Relaxed structures from a DFT study of C on Ti's site in TiO2 (P42/mnm)

They can include metastable forms and reference structures, such as a clean host or a free molecule. Learned potentials proposed many of the starting structures, and made any amorphous part.

A periodic cell (CO52Ti25, charge +2), relaxed in r2SCAN:
78
Lattice="9.1927 0 -2.9531 0 4.5963 -8.8593 4.5963 9.1927 0" pbc="T T T"
O 8.377 5.405 -10.673
Ti 6.798 6.982 -10.376
Ti 11.477 11.462 -10.375
O 10.051 12.857 -10.359
O 10.136 8.286 -10.335
O 8.326 10.007 -10.349
Ti 4.609 4.56 -8.915
O 6.038 5.962 -8.911
O 10.588 6.007 -8.88
O 1.502 6.198 -8.883
O 7.84 7.722 -8.91
O 3.282 7.851 -8.883
Ti 4.562 9.257 -8.894
O 6.005 10.623 -8.906
O 7.806 12.377 -8.899
O 12.361 12.417 -8.894
Ti 9.201 4.57 -8.816
Ti 9.313 9.111 -8.836
O 10.577 10.562 -8.822
O 5.183 13.211 -8.816
O 5.522 12.881 -7.479
O 5.498 3.699 -7.38
O 3.718 5.497 -7.416
O 8.281 5.47 -7.44
Ti 2.339 6.876 -7.429
Ti 6.91 6.898 -7.424
O 5.535 8.304 -7.432
O 10.108 8.27 -7.361
O 8.304 10.049 -7.414
O 3.715 10.094 -7.382
O 12.896 10.122 -7.423
Ti 6.978 11.4 -7.395
Ti 11.451 11.54 -7.404
Ti 4.575 4.653 -5.962
O 10.574 5.976 -5.969
Ti 4.629 9.127 -6.004
O 7.829 3.137 -5.899
O 3.189 3.204 -5.933
Ti 9.169 4.654 -5.884
O 5.978 6.018 -5.916
O 3.237 7.807 -5.89
O 7.78 7.786 -5.921
Ti 9.178 9.19 -5.883
O 10.637 10.548 -5.892
O 6.006 10.593 -5.947
Ti 2.302 2.297 -4.451
O 0.873 3.684 -4.514
O 5.503 3.728 -4.453
O 10.109 3.713 -4.508
O 3.705 5.517 -4.458
Ti 6.786 2.412 -4.442
O 8.269 5.483 -4.439
Ti 2.3 6.884 -4.445
Ti 6.891 6.889 -4.42
Ti 11.453 6.926 -4.42
O 5.474 8.338 -4.391
O 10.029 8.259 -4.442
O 8.278 10.09 -4.449
O 8.468 0.722 -4.109
Ti 4.513 9.29 -3.122
O 5.979 1.393 -2.983
O 3.205 3.223 -3.032
O 7.803 3.171 -2.984
Ti 9.292 4.492 -2.993
Ti 4.525 4.645 -2.975
O 10.544 5.911 -2.963
O 12.197 7.688 -2.959
Ti 9.182 9.2 -2.959
C 8.817 0.373 -2.93
O 1.38 1.372 -2.925
O 5.958 6.054 -2.93
O 3.224 7.829 -2.909
O 7.734 7.825 -2.927
O 3.723 0.915 -1.488
Ti 2.344 2.298 -1.467
O 5.514 3.728 -1.517
O 3.68 5.498 -1.509
Ti 7.093 6.698 -1.481

A periodic cell (CO52Ti25, charge +4), relaxed in r2SCAN:
78
Lattice="9.1927 0 -2.9531 0 4.5963 -8.8593 4.5963 9.1927 0" pbc="T T T"
O 8.498 5.663 -10.709
Ti 6.827 6.978 -10.362
O 10.114 8.252 -10.381
O 10.065 12.853 -10.363
O 8.404 10.068 -10.333
Ti 11.463 11.429 -10.254
Ti 4.569 4.585 -8.916
O 6.061 5.933 -8.915
O 1.206 5.951 -8.906
O 10.619 5.964 -8.884
O 3.157 7.756 -8.895
O 7.818 7.77 -8.887
Ti 4.539 9.187 -8.891
O 6.07 10.473 -8.909
O 7.716 12.402 -8.909
O 12.325 12.454 -8.876
Ti 9.217 4.558 -8.847
Ti 9.272 9.027 -8.837
O 10.632 10.542 -8.836
O 4.725 12.675 -8.789
Ti 6.984 11.369 -7.452
O 5.282 12.606 -7.495
O 5.447 3.67 -7.386
O 3.691 5.502 -7.442
O 8.325 5.494 -7.442
Ti 6.876 6.837 -7.408
Ti 2.378 6.922 -7.353
O 5.484 8.234 -7.425
O 10.122 8.245 -7.36
O 3.716 10.053 -7.378
O 8.365 10.064 -7.409
O 12.898 10.133 -7.435
Ti 11.417 11.547 -7.369
O 3.124 3.221 -5.979
Ti 4.692 9.161 -5.994
O 7.808 3.195 -5.909
Ti 4.578 4.646 -5.948
Ti 9.122 4.606 -5.898
O 5.986 5.991 -5.923
O 10.637 5.991 -5.903
O 3.2 7.772 -5.919
O 7.776 7.802 -5.919
Ti 9.211 9.209 -5.882
O 6.042 10.517 -5.937
O 10.678 10.541 -5.877
Ti 2.323 2.296 -4.519
O 0.87 3.68 -4.528
O 5.448 3.7 -4.467
O 10.096 3.7 -4.472
O 8.314 5.525 -4.46
Ti 11.475 6.896 -4.473
O 8.314 10.101 -4.457
Ti 6.803 2.409 -4.399
O 3.706 5.511 -4.442
Ti 2.305 6.851 -4.437
Ti 6.926 6.976 -4.434
O 5.447 8.318 -4.374
O 10.093 8.271 -4.406
O 8.497 1 -4.138
Ti 4.49 9.338 -3.11
C 9.127 1.106 -2.99
O 1.394 1.368 -2.955
O 5.991 1.408 -2.968
O 3.172 3.202 -3.01
O 7.74 3.302 -2.981
Ti 9.303 4.588 -3.008
Ti 4.616 4.686 -2.967
O 10.623 6.017 -2.956
Ti 9.222 9.192 -2.951
O 5.981 6.018 -2.933
O 12.529 7.726 -2.865
O 3.245 7.847 -2.871
O 7.73 7.824 -2.932
Ti 2.36 2.333 -1.609
O 3.693 0.911 -1.477
O 5.458 3.668 -1.508
O 3.696 5.481 -1.484
Ti 7.09 6.67 -1.485

A periodic cell (CO52Ti25, charge -2), relaxed in r2SCAN:
78
Lattice="9.1927 0 -2.9531 0 4.5963 -8.8593 4.5963 9.1927 0" pbc="T T T"
Ti 6.933 6.848 -10.318
O 10.103 8.308 -10.334
O 8.329 10.098 -10.347
O 10.132 12.895 -10.333
Ti 11.396 11.384 -10.2
O 8.208 5.566 -10.122
Ti 9.24 4.635 -8.921
O 1.478 6.064 -8.881
O 3.233 7.836 -8.863
Ti 9.117 9.151 -8.862
O 6.01 10.628 -8.853
O 7.803 12.408 -8.861
O 12.367 12.382 -8.866
Ti 4.597 4.635 -8.842
O 5.942 6.05 -8.823
O 10.616 6.027 -8.846
O 7.773 7.838 -8.833
Ti 4.582 9.181 -8.844
O 10.572 10.583 -8.822
Ti 2.239 6.862 -7.455
O 5.512 3.722 -7.4
O 3.698 5.495 -7.371
O 5.514 8.33 -7.387
O 10.112 8.307 -7.386
O 8.309 10.086 -7.377
O 12.894 10.123 -7.421
O 3.711 10.152 -7.392
Ti 6.865 11.55 -7.387
O 8.291 5.518 -7.347
Ti 6.896 6.883 -7.34
Ti 11.554 11.53 -7.336
O 0.975 3.623 -7.17
Ti 9.184 4.563 -5.956
O 10.591 5.985 -5.957
O 3.267 3.184 -5.879
O 7.775 3.254 -5.91
Ti 4.61 4.576 -5.892
O 6.011 6.004 -5.902
O 3.233 7.836 -5.937
O 7.815 7.807 -5.902
Ti 4.676 9.248 -5.874
Ti 9.221 9.232 -5.933
O 6.06 10.563 -5.871
O 10.553 10.643 -5.93
Ti 11.398 6.787 -4.581
O 12.808 10.167 -4.636
Ti 2.417 6.992 -4.527
O 5.513 8.285 -4.46
Ti 6.925 2.242 -4.39
Ti 2.368 2.328 -4.404
O 0.915 3.683 -4.393
O 5.508 3.718 -4.427
O 10.114 3.716 -4.434
O 3.722 5.525 -4.446
O 8.331 5.515 -4.428
Ti 6.908 6.914 -4.417
O 10.149 8.302 -4.43
O 8.331 10.092 -4.411
O 1.431 1.411 -2.966
O 3.233 3.226 -2.961
Ti 9.179 4.611 -2.971
O 6.051 5.959 -2.983
O 10.636 6.037 -2.959
O 3.188 7.788 -2.957
O 7.862 7.78 -2.979
Ti 9.198 9.149 -2.951
O 6.027 1.397 -2.938
O 7.809 3.202 -2.944
Ti 4.64 4.593 -2.942
O 12.5 7.922 -2.95
C 13.337 8.762 -2.947
Ti 4.631 9.227 -2.879
O 5.571 8.213 -1.686
O 3.721 0.898 -1.495
O 5.497 3.737 -1.468
O 3.713 5.552 -1.474
Ti 6.851 6.937 -1.456
Ti 2.271 2.276 -1.449

A periodic cell (CO52Ti25, charge +3, atomic moments summing to 0.9 μB), relaxed in r2SCAN:
78
Lattice="9.1927 0 -2.9531 0 4.5963 -8.8593 4.5963 9.1927 0" pbc="T T T"
O 8.498 5.558 -10.671
Ti 6.85 6.958 -10.372
O 10.119 8.271 -10.359
Ti 11.492 11.508 -10.375
O 10.042 12.863 -10.365
O 8.336 10.014 -10.339
Ti 4.595 4.57 -8.911
O 6.048 5.935 -8.918
O 10.592 5.975 -8.891
O 1.189 6.097 -8.892
O 7.818 7.742 -8.892
O 3.167 7.754 -8.892
Ti 4.544 9.232 -8.894
O 6.002 10.549 -8.902
O 7.806 12.333 -8.888
O 12.37 12.435 -8.908
Ti 9.146 4.645 -8.824
Ti 9.33 9.067 -8.839
O 10.59 10.556 -8.833
O 5.251 13.109 -8.781
O 5.519 12.814 -7.53
O 5.485 3.688 -7.382
O 3.67 5.475 -7.434
O 8.278 5.492 -7.425
Ti 6.864 6.898 -7.416
O 10.117 8.239 -7.364
O 5.481 8.261 -7.429
O 8.346 10.018 -7.403
O 3.693 10.064 -7.388
O 12.886 10.123 -7.434
Ti 7.053 11.324 -7.403
Ti 11.42 11.532 -7.421
Ti 2.372 6.917 -7.334
O 3.167 3.181 -5.959
Ti 4.637 9.152 -5.988
O 5.997 10.56 -5.957
O 7.82 3.153 -5.91
Ti 9.14 4.615 -5.882
Ti 4.584 4.655 -5.948
O 5.957 6.007 -5.919
O 10.585 5.966 -5.948
O 3.209 7.776 -5.92
O 7.759 7.791 -5.921
Ti 9.229 9.18 -5.855
O 10.669 10.523 -5.895
Ti 2.266 2.316 -4.491
O 0.862 3.698 -4.545
O 5.477 3.69 -4.462
O 10.09 3.706 -4.493
O 8.273 5.496 -4.452
O 8.288 10.091 -4.46
Ti 6.823 2.388 -4.431
O 3.697 5.483 -4.446
Ti 2.283 6.822 -4.376
Ti 11.498 6.942 -4.382
Ti 6.907 6.957 -4.431
O 10.033 8.247 -4.414
O 5.444 8.329 -4.381
O 8.531 0.851 -4.135
Ti 4.479 9.324 -3.095
C 9.181 0.886 -2.963
O 1.378 1.369 -2.957
O 5.984 1.385 -2.976
O 3.169 3.186 -3.004
O 7.766 3.222 -2.99
Ti 9.281 4.558 -2.999
Ti 4.619 4.655 -2.968
O 10.556 5.942 -2.959
O 12.289 7.704 -2.955
Ti 9.185 9.229 -2.956
O 5.954 6.025 -2.93
O 3.219 7.821 -2.914
O 7.708 7.817 -2.921
Ti 2.348 2.34 -1.563
O 3.665 0.894 -1.467
O 5.481 3.676 -1.505
O 3.669 5.459 -1.503
Ti 7.087 6.682 -1.472

A periodic cell (CO128Ti63), relaxed in r2SCAN:
192
Lattice="-9.1927 -9.1927 0 9.1927 -9.1927 0 0 -9.1927 11.8124" pbc="T T T"
O -3.18 -12.4 -0.001
O 1.415 -12.41 0
O -5.881 -10.655 0
O -1.38 -10.6 0
O 3.219 -10.611 0
O -3.167 -7.806 0
O 1.405 -7.791 -0.001
O -1.373 -6.006 0
O 3.221 -6.004 0
O -3.214 -3.22 -0.001
O -8.153 -9.912 1.13
Ti 6.961 -11.433 1.424
Ti -2.252 -16.129 1.463
O -3.686 -14.688 1.49
O 0.903 -14.738 1.474
O -5.471 -12.916 1.48
O -0.874 -12.898 1.468
O 3.701 -12.911 1.481
Ti -6.758 -11.595 1.461
Ti -2.266 -11.51 1.48
Ti 2.311 -11.499 1.48
O -3.658 -10.095 1.491
O 0.915 -10.099 1.475
O 5.513 -10.084 1.49
O -5.475 -8.303 1.458
O -0.886 -8.302 1.479
O 3.697 -8.305 1.468
Ti -2.27 -6.895 1.482
Ti 2.31 -6.899 1.471
O -3.691 -5.513 1.471
O 0.924 -5.495 1.483
O -0.891 -3.714 1.463
O -0.956 -17.418 1.627
Ti 2.403 -16.039 1.567
Ti -0.047 -18.292 2.874
Ti 4.688 -13.746 2.949
O -7.817 -12.33 2.909
O -5.994 -10.58 2.929
O 7.878 -10.616 2.937
Ti 4.61 -9.178 2.948
O 1.409 -7.799 2.95
Ti 0.003 -4.59 2.939
O -3.235 -16.956 2.981
O 1.441 -17.01 2.951
O 3.221 -15.199 2.967
O -1.419 -15.144 2.978
Ti -4.564 -13.805 2.998
Ti 0.005 -13.813 2.953
O -3.177 -12.403 2.955
O 1.407 -12.4 2.954
O 6.011 -12.391 2.965
O -1.377 -10.606 2.959
O 3.206 -10.599 2.956
Ti -4.565 -9.197 2.951
Ti 0.003 -9.196 2.961
O -3.186 -7.795 2.952
O -1.384 -5.994 2.952
O 3.222 -6.009 2.951
O 0.924 -19.274 4.442
O -0.88 -17.479 4.394
O 3.713 -17.494 4.435
Ti -2.299 -16.074 4.424
O 0.914 -14.701 4.425
O 5.507 -14.69 4.434
O -5.492 -12.893 4.42
O -0.879 -12.888 4.441
O 3.702 -12.894 4.415
O 8.308 -12.892 4.43
Ti -2.281 -11.51 4.439
Ti 2.302 -11.494 4.422
Ti 6.92 -11.487 4.412
Ti -6.936 -11.436 4.415
O -3.684 -10.104 4.421
O 0.911 -10.095 4.439
O 5.525 -10.089 4.418
O -0.889 -8.3 4.429
O 3.694 -8.308 4.442
Ti -2.288 -6.902 4.443
Ti 2.314 -6.896 4.406
O 0.926 -5.486 4.411
Ti 2.294 -16.125 4.473
O -3.691 -14.682 4.456
O -1.387 -19.778 5.902
Ti 0.007 -18.405 5.887
O -3.18 -16.996 5.907
O 1.399 -16.984 5.915
O -5.989 -15.193 5.903
O -1.379 -15.193 5.912
O 3.206 -15.192 5.906
Ti -9.167 -13.794 5.895
Ti -4.622 -13.76 5.92
Ti 0.024 -13.793 5.909
Ti 4.574 -13.76 5.888
O -7.779 -12.394 5.896
O -3.186 -12.388 5.919
O 1.413 -12.394 5.915
O 6.009 -12.385 5.893
O -5.973 -10.605 5.905
O -1.388 -10.589 5.909
O 3.218 -10.603 5.909
Ti -4.587 -9.212 5.906
Ti 0.007 -9.222 5.926
Ti 4.613 -9.205 5.899
O -3.181 -7.804 5.903
O 1.396 -7.793 5.896
O -1.378 -6.001 5.9
Ti -6.905 -16.118 7.336
O -0.879 -22.08 7.37
Ti -2.287 -20.692 7.375
Ti 2.303 -20.686 7.385
O -3.684 -19.295 7.388
O 0.912 -19.287 7.371
O -5.48 -17.492 7.375
O -0.887 -17.491 7.381
O 3.696 -17.5 7.367
Ti -2.29 -16.089 7.373
Ti 2.32 -16.084 7.407
Ti 6.891 -16.076 7.385
O -8.279 -14.7 7.383
O -3.688 -14.693 7.378
O 0.927 -14.678 7.397
O 5.502 -14.681 7.356
O -5.493 -12.897 7.395
O -0.885 -12.894 7.379
O 3.7 -12.89 7.39
Ti -2.277 -11.489 7.402
Ti 2.267 -11.434 7.388
O -3.668 -10.091 7.391
O 0.922 -10.084 7.37
O -0.882 -8.29 7.416
Ti -0.007 -22.994 8.85
Ti 0.007 -18.387 8.847
O 5.957 -16.958 8.83
O -5.975 -15.201 8.845
O 7.774 -15.146 8.832
Ti 4.631 -13.799 8.812
O -3.184 -12.394 8.845
O -3.177 -21.593 8.856
O 1.406 -21.592 8.858
O -1.376 -19.797 8.854
O 3.207 -19.793 8.855
Ti -4.578 -18.377 8.855
Ti 4.609 -18.375 8.858
O -7.755 -17.012 8.857
O -3.186 -16.987 8.86
O 1.412 -16.99 8.86
O -1.384 -15.187 8.86
O 3.223 -15.2 8.861
Ti -4.508 -13.751 8.863
Ti 0.005 -13.784 8.863
O 1.376 -12.332 8.901
O -1.317 -10.618 8.873
O 3.198 -10.579 8.881
Ti -0.051 -9.101 8.935
O 8.235 -17.42 10.186
Ti -6.807 -16.033 10.242
O 0.902 -23.931 10.336
O -0.875 -22.09 10.34
O 3.699 -22.104 10.329
Ti -2.269 -20.694 10.334
Ti 2.308 -20.695 10.33
O -3.658 -19.286 10.318
O 0.916 -19.291 10.336
O 5.512 -19.278 10.319
O -0.886 -17.495 10.332
O 3.698 -17.498 10.341
Ti -2.269 -16.09 10.335
Ti 2.311 -16.091 10.343
Ti 6.941 -16.131 10.343
O -3.691 -14.707 10.34
O 0.925 -14.688 10.325
O 5.506 -14.687 10.318
O -0.891 -12.908 10.345
O 3.72 -12.915 10.331
Ti 2.429 -11.597 10.342
O -5.476 -17.496 10.351
Ti -2.231 -11.438 10.387
O 1.04 -9.913 10.679
O -1.399 -24.377 11.81
Ti -4.487 -23.072 11.81
Ti 0.033 -23.008 11.809
C -8.055 -18.475 11.811
Ti -4.531 -18.395 11.808
Ti 0.018 -18.4 11.811
Ti 4.608 -18.399 11.808
O -7.807 -17.212 11.811
O 5.993 -16.986 11.811
O -6.036 -15.235 11.81
Ti -4.569 -13.765 11.811
Ti 0.025 -13.785 11.808
O 1.436 -12.407 11.811
O -1.44 -10.637 11.81

A periodic cell (CO128Ti63, charge +2), relaxed in r2SCAN:
192
Lattice="-9.1927 -9.1927 0 9.1927 -9.1927 0 0 -9.1927 11.8124" pbc="T T T"
C -0.365 -18.021 0.045
O 1.482 -16.794 0.016
O -1.376 -15.207 0.001
Ti -4.543 -13.847 0.048
Ti 0.033 -13.793 0.005
O -3.197 -12.424 0.003
O 1.4 -12.381 0.004
O 7.606 -10.68 0.015
O -1.396 -10.6 0.003
O 3.187 -10.592 0.004
Ti -4.58 -9.204 0.009
Ti 4.587 -9.209 0.01
O -3.189 -7.801 0.004
O 1.406 -7.797 0.003
O 6.013 -7.817 0
O -5.92 -5.967 0.012
O -1.395 -6.005 0.004
O 3.229 -5.997 0.003
Ti -0.006 -4.604 0.007
O -3.229 -3.269 0.012
O -8.603 -9.78 0.058
O -0.8 -17.587 1.163
O -8.262 -10.117 1.401
Ti 2.324 -16.094 1.462
Ti -2.339 -16.046 1.469
O -3.67 -14.717 1.498
O 0.932 -14.645 1.491
O -5.463 -12.924 1.467
O -0.905 -12.901 1.485
O 3.695 -12.889 1.494
Ti -6.812 -11.579 1.48
Ti -2.278 -11.513 1.488
Ti 2.309 -11.501 1.489
Ti 6.887 -11.506 1.458
O -3.698 -10.109 1.479
O 0.902 -10.096 1.474
O 5.452 -10.123 1.49
O -5.484 -8.3 1.486
O -0.898 -8.296 1.469
O 3.706 -8.289 1.486
Ti -2.304 -6.892 1.477
Ti 2.304 -6.899 1.488
O -3.687 -5.506 1.499
O 0.914 -5.496 1.479
O -0.898 -3.712 1.487
O -3.129 -17.039 2.919
O 1.372 -16.979 2.945
O -1.348 -15.257 2.92
Ti 4.607 -13.8 2.927
O -7.787 -12.385 2.937
O -6.002 -10.602 2.938
O 7.786 -10.563 2.943
Ti -0.004 -9.188 2.894
Ti 0.014 -18.402 3.044
O 3.218 -15.173 3.005
Ti -4.596 -13.789 3.033
Ti 0.03 -13.792 2.956
O -3.201 -12.404 2.96
O 1.399 -12.383 2.973
O 5.98 -12.41 3.004
O -1.395 -10.596 2.955
O 3.19 -10.592 2.972
Ti -4.582 -9.2 2.957
Ti 4.598 -9.211 2.959
O -3.189 -7.803 2.963
O 1.402 -7.798 2.954
O -1.391 -6.007 2.963
O 3.21 -5.992 2.96
Ti -0.003 -4.608 2.958
O 0.901 -19.288 4.382
O -0.884 -17.502 4.406
O 3.695 -17.494 4.433
Ti -2.288 -16.093 4.428
Ti 2.309 -16.087 4.418
O -3.678 -14.708 4.426
O 0.908 -14.682 4.447
O -5.489 -12.898 4.441
O -0.907 -12.906 4.435
O 3.69 -12.882 4.45
O 8.299 -12.89 4.433
Ti -6.877 -11.51 4.436
Ti -2.285 -11.497 4.447
Ti 2.312 -11.499 4.447
Ti 6.89 -11.5 4.418
O -3.695 -10.103 4.438
O 0.906 -10.1 4.41
O 5.488 -10.102 4.447
O -0.895 -8.3 4.426
O 3.711 -8.287 4.435
Ti -2.3 -6.894 4.433
Ti 2.3 -6.905 4.448
O 0.908 -5.499 4.437
O 5.5 -14.694 4.455
Ti 0.024 -9.22 5.795
O -1.39 -19.784 5.915
Ti -4.596 -18.386 5.917
O -3.179 -17.003 5.898
O 1.398 -16.997 5.915
O -5.99 -15.2 5.924
O -1.385 -15.208 5.899
O 3.203 -15.184 5.917
Ti 0.001 -13.79 5.917
Ti 4.582 -13.775 5.851
O -7.797 -12.386 5.896
O -3.187 -12.397 5.923
O 1.385 -12.367 5.94
O 5.991 -12.396 5.917
O -6.002 -10.591 5.896
O -1.381 -10.595 5.908
O 3.172 -10.58 5.941
Ti -4.596 -9.196 5.912
O -3.186 -7.8 5.923
O 1.4 -7.814 5.908
O -1.395 -6.008 5.923
Ti 0.001 -4.6 5.911
Ti 0 -18.387 5.97
Ti -4.584 -13.805 5.961
O -0.907 -22.1 7.392
Ti -2.294 -20.684 7.378
Ti 2.305 -20.693 7.388
O -3.713 -19.302 7.399
O 0.902 -19.289 7.379
O -5.501 -17.492 7.398
O -0.894 -17.494 7.38
O 3.713 -17.48 7.392
Ti -6.889 -16.088 7.409
Ti -2.298 -16.093 7.385
Ti 2.295 -16.089 7.378
Ti 6.865 -16.061 7.383
O -8.293 -14.705 7.385
O -3.685 -14.703 7.377
O 0.915 -14.675 7.399
O 5.507 -14.701 7.386
O -5.495 -12.893 7.367
O -0.895 -12.887 7.397
O 3.687 -12.88 7.409
Ti -2.3 -11.5 7.407
Ti 2.283 -11.481 7.412
O -3.683 -10.094 7.385
O 0.87 -10.065 7.428
O -0.907 -8.287 7.352
Ti -0.078 -9.116 8.691
O -5.988 -15.18 8.823
Ti 4.613 -13.806 8.781
O -3.208 -12.401 8.822
Ti 0.014 -22.986 8.868
O -3.2 -21.604 8.865
O 1.399 -21.58 8.852
O -1.396 -19.79 8.865
O 3.194 -19.787 8.852
Ti -4.597 -18.38 8.874
Ti 0.004 -18.393 8.887
Ti 4.597 -18.4 8.868
O -7.828 -17.036 8.927
O -3.187 -16.999 8.857
O 1.402 -16.991 8.864
O 6.075 -17.044 8.898
O 7.85 -15.269 8.898
O -1.389 -15.201 8.857
O 3.217 -15.187 8.865
Ti -4.594 -13.793 8.882
Ti -0.012 -13.792 8.877
O 1.36 -12.325 8.925
O -1.352 -10.559 8.926
O 3.129 -10.555 8.926
O 0.932 -23.842 10.334
O -0.904 -22.096 10.336
O 3.695 -22.083 10.326
Ti -2.289 -20.7 10.339
Ti 2.308 -20.693 10.34
O -3.701 -19.304 10.339
O 0.903 -19.29 10.334
O 5.456 -19.317 10.336
O -5.473 -17.475 10.349
O -0.895 -17.492 10.336
O 3.708 -17.482 10.336
Ti -2.301 -16.087 10.338
Ti 2.305 -16.092 10.336
O -3.688 -14.698 10.317
O 0.915 -14.685 10.341
O 5.52 -14.713 10.331
O -0.915 -12.915 10.348
O 3.747 -12.942 10.345
Ti -6.87 -16.083 10.386
Ti 6.828 -16.019 10.357
Ti 2.478 -11.673 10.365
Ti -2.315 -11.501 10.384
O 8.47 -17.665 10.684
O -6.001 -19.796 11.794
Ti 0.008 -18.392 11.8
Ti -4.594 -13.793 11.811
O 1.405 -12.383 11.794

A periodic cell (CO128Ti63, charge +4), relaxed in r2SCAN:
192
Lattice="-9.1927 -9.1927 0 9.1927 -9.1927 0 0 -9.1927 11.8124" pbc="T T T"
Ti -4.532 -13.856 0.041
O 1.416 -12.392 0
O -1.405 -10.592 -0.001
O 3.207 -10.594 -0.001
Ti -4.615 -9.204 0.001
Ti 4.618 -9.208 0.008
O -3.203 -7.819 -0.001
O 6.015 -7.793 0.002
O -6.02 -6.032 0.002
O -1.402 -6.021 0.001
Ti -0.008 -4.644 0.006
O -3.176 -3.179 0.005
O -1.274 -1.434 0.1
O 0.131 -1.129 0.085
O -0.68 -17.338 1.117
O -8.505 -10.376 1.385
Ti -2.327 -16.04 1.469
O -3.683 -14.714 1.504
O 0.902 -14.709 1.463
O -5.446 -12.914 1.467
O -0.883 -12.878 1.49
O 3.711 -12.903 1.478
Ti -6.831 -11.615 1.464
Ti -2.281 -11.508 1.471
Ti 2.313 -11.496 1.482
O -3.733 -10.126 1.468
O 0.902 -10.106 1.47
O 5.508 -10.13 1.466
O -5.523 -8.297 1.461
O -0.89 -8.3 1.464
O 3.726 -8.299 1.487
Ti -2.302 -6.917 1.483
Ti 2.316 -6.918 1.466
O -3.698 -5.51 1.471
O 0.902 -5.541 1.488
O -0.883 -3.721 1.487
Ti 2.359 -16.047 1.552
Ti 6.865 -11.554 1.56
O -3.109 -17.047 2.909
O 1.4 -17.035 2.924
O -1.371 -15.217 2.938
Ti 4.622 -13.81 2.929
O -6.056 -10.581 2.909
Ti 0 -9.191 2.893
O -3.204 -7.817 2.949
Ti 0.016 -18.409 3.015
O 3.193 -15.199 2.963
Ti -4.59 -13.793 3.023
Ti 0.018 -13.815 2.951
O -7.757 -12.447 2.964
O -3.186 -12.411 2.955
O 1.416 -12.403 2.958
O 6.012 -12.429 2.985
O -1.404 -10.589 2.95
O 3.208 -10.602 2.961
O 7.753 -10.547 2.95
Ti -4.593 -9.213 2.95
Ti 4.612 -9.223 2.958
O 1.419 -7.813 2.951
O -1.408 -6.015 2.957
O 3.209 -5.989 2.951
Ti 0.019 -4.626 2.951
O 0.88 -19.3 4.366
O -0.874 -17.501 4.39
O 3.696 -17.498 4.432
Ti -2.294 -16.104 4.431
O -3.683 -14.709 4.432
O 0.91 -14.705 4.436
O 5.481 -14.705 4.433
O -5.464 -12.882 4.445
O -0.893 -12.902 4.429
O 3.696 -12.896 4.42
O 8.307 -12.887 4.429
Ti -6.868 -11.514 4.425
Ti -2.287 -11.512 4.404
Ti 2.3 -11.515 4.433
O -3.71 -10.12 4.42
O 0.907 -10.107 4.404
O 5.49 -10.118 4.447
O -0.885 -8.302 4.424
O 3.729 -8.288 4.419
Ti -2.294 -6.903 4.432
Ti 2.317 -6.899 4.396
O 0.902 -5.526 4.443
Ti 2.28 -16.137 4.479
Ti 6.921 -11.489 4.481
Ti 4.569 -13.775 5.849
Ti 0.039 -9.223 5.796
O -1.393 -19.786 5.918
O -3.178 -17.006 5.9
O 1.404 -17.017 5.917
O -5.982 -15.194 5.912
O -1.385 -15.209 5.902
O 3.196 -15.2 5.902
O 7.785 -15.192 5.908
Ti 0.004 -13.799 5.911
O -7.783 -12.394 5.897
O -3.166 -12.394 5.932
O 1.389 -12.375 5.929
O 5.994 -12.404 5.91
O -5.999 -10.592 5.899
O -1.372 -10.59 5.901
O 3.171 -10.583 5.93
Ti -4.585 -9.204 5.909
Ti 4.594 -9.205 5.912
O -3.184 -7.811 5.913
O 1.419 -7.822 5.895
Ti 0.005 -4.6 5.899
Ti -0.006 -18.396 5.955
Ti -4.574 -13.802 5.955
Ti -6.902 -16.104 7.322
Ti -2.253 -11.476 7.339
O -0.895 -8.263 7.339
O -0.894 -22.094 7.388
Ti -2.303 -20.704 7.413
Ti 2.305 -20.694 7.38
O -3.719 -19.311 7.4
O 0.901 -19.3 7.372
O -5.497 -17.487 7.392
O -0.888 -17.498 7.373
O 3.734 -17.487 7.4
Ti -2.289 -16.1 7.388
Ti 2.317 -16.091 7.412
Ti 6.857 -16.047 7.38
O -8.286 -14.712 7.379
O -3.682 -14.696 7.393
O 0.918 -14.689 7.396
O 5.488 -14.705 7.369
O -5.466 -12.891 7.388
O -0.887 -12.885 7.395
O 3.685 -12.885 7.396
Ti 2.279 -11.47 7.406
O -3.661 -10.107 7.387
O 0.868 -10.049 7.433
Ti -0.074 -9.061 8.696
O -5.987 -15.183 8.842
Ti 4.611 -13.807 8.78
Ti 0.018 -22.988 8.856
O -3.191 -21.613 8.861
O 1.423 -21.595 8.854
O -1.407 -19.785 8.86
O 3.221 -19.795 8.86
Ti -4.606 -18.393 8.865
Ti 0.008 -18.401 8.875
Ti 4.622 -18.405 8.868
O -7.796 -17.024 8.898
O -3.197 -17.006 8.861
O 1.416 -17.009 8.856
O 6.09 -17.045 8.889
O -1.401 -15.2 8.86
O 3.212 -15.19 8.863
O 7.822 -15.222 8.869
Ti -4.557 -13.772 8.875
Ti -0.001 -13.816 8.871
O -3.148 -12.384 8.869
O 1.361 -12.343 8.916
O 3.124 -10.563 8.918
O -1.313 -10.527 8.96
O 0.907 -23.894 10.348
O -0.88 -22.069 10.32
O 3.715 -22.091 10.335
Ti -2.294 -20.692 10.345
Ti 2.319 -20.681 10.333
O -3.729 -19.317 10.342
O 0.903 -19.301 10.328
O -0.887 -17.497 10.331
O 3.729 -17.496 10.328
Ti -2.305 -16.117 10.342
Ti 2.311 -16.109 10.342
Ti -6.82 -16.025 10.254
O -3.693 -14.696 10.339
O 0.903 -14.727 10.325
O 5.494 -14.715 10.316
O 3.769 -12.926 10.337
Ti -2.291 -11.525 10.3
O 5.543 -19.304 10.363
O -5.513 -17.474 10.352
Ti 6.833 -16.014 10.351
O -0.886 -12.904 10.363
Ti 2.466 -11.698 10.357
O 8.52 -17.403 10.648
C -0.047 -26.484 11.792
O 1.22 -26.234 11.794
O -1.441 -24.304 11.8
Ti 0.021 -22.95 11.807
O -3.179 -21.625 11.811
O -6.099 -19.767 11.787
Ti 0.012 -18.401 11.796
O 1.423 -17.012 11.809
O 3.224 -15.195 11.81
Ti -4.583 -13.781 11.807
O 1.476 -12.511 11.795
